MgCuPCl (I-4m2)

MgCuPCl was modelled from MgCuNCl (I-4m2; itself made from Mg2NF by substitution) by replacing N by P.

GPAW relaxed the cell in PBE, with GPAW's PBE PAW data sets, plane waves to 850 eV, Gaussian smearing of 0.1 eV. A copy was also relaxed with the machine-learned potential PET-MAD-S 1.6.

Computing times, on virtual CPUs of a shared server
Method | k-points | One run
PBE (GPAW) | 8×8×8 | 3.6 min on 8 CPUs
PET-MAD-S 1.6 | n/a | under 1 s on 1 CPU
One run is the wall time to compute the 8-atom cell from scratch, at fixed geometry with those k-points, plus any analysis of its bands, orbitals and charges, which differs between methods.

A machine-learned potential finds that this structure, once disturbed, distorts and gains at least 161 meV per atom. The density of states is a broadened average over interpolated bands, and can be 20% or more from the value at the Fermi level itself. The formation energy's elemental references include orthorhombic P.

The crystal is tetragonal, I-4m2 (No. 119), with a = 4.942 Å, c = 12.356 Å. Its sites are P 2a (0, 0, 0), 2c (0, 1/2, 1/4); Mg 4e (0, 0, 0.2082); Cl 2b (0, 0, 1/2), 2d (1/2, 0, 1/4); Cu 4f (0, 1/2, 0.0531).

At 0 K, PET-MAD-S 1.6 finds it unstable against strain.

Property | Method and value
Formation energy (eV/atom) | PBE gives −0.492, PET-MAD-S 1.6 gives −0.587
Volume per atom (Å³) | PBE gives 18.86, PET-MAD-S 1.6 gives 18.23
Density of states at E_F (states/eV per atom) | PBE gives 0.46

It has no band gap in PBE, and the states at the Fermi level are mainly Cu d and P p. Local-orbital PBEsol in the program SIESTA has no result, as it relaxes the crystal to another structure.